Ta2Nb3CrN6 (P3m1)

Ta2Nb3CrN6 was built from Ta2Nb3MoN6 (P3m1; itself made from NbN by substitution) by replacing Mo by Cr.

We optimised the atoms and lattice with plane-wave PBEsol in VASP, keeping the symmetry. For comparison we relaxed it with the machine-learned potential SevenNet-0.

Computing times, on virtual CPUs of a shared server
Method | k-points | One run
PBEsol (VASP) | 13×13×2 | 3.7 min on 4 CPUs
SevenNet-0 | n/a | under 1 s on 1 CPU
One run is the wall time to compute the 12-atom cell from scratch, at fixed geometry with those k-points, plus any analysis of its bands, orbitals and charges, which differs between methods.

A machine-learned potential finds that this structure, once disturbed, distorts and gains at least 65 meV per atom. The density of states is a broadened average over interpolated bands, and can be 20% or more from the value at the Fermi level itself. The spins were started parallel, and another order may lie lower.

data_Ta2Nb3CrN6
_symmetry_space_group_name_H-M 'P3m1'
_symmetry_Int_Tables_number 156
_cell_length_a 2.939
_cell_length_b 2.939
_cell_length_c 16.209
_cell_angle_alpha 90
_cell_angle_beta 90
_cell_angle_gamma 120
loop_
_atom_site_label
_atom_site_fract_x
_atom_site_fract_y
_atom_site_fract_z
N1 0 0 0.1727
N2 0 0 0.0025
N3 0 0 0.4926
N4 0 0 0.341
N5 0 0 0.8313
N6 0 0 0.6607
Nb1 0.6667 0.3333 0.2584
Nb2 0.3333 0.6667 0.0879
Nb3 0.6667 0.3333 0.9175
Cr1 0.3333 0.6667 0.4151
Ta1 0.6667 0.3333 0.5739
Ta2 0.3333 0.6667 0.7463

At 0 K, SevenNet-0 finds it unstable, with imaginary vibration at the zone centre (down to 36i cm⁻¹).

Property | Method and value
Formation energy (eV/atom) | PBEsol gives −1.149, SevenNet-0 gives −0.891
Spin moment per atom (μB) | PBEsol gives 0.12
Volume per atom (Å³) | PBEsol gives 10.10, SevenNet-0 gives 10.72
Density of states within 0.4 eV of E_F (states/eV per atom) | PBEsol gives 0.35

It has no band gap in PBEsol, and the states at the Fermi level are mainly Cr d and Nb d.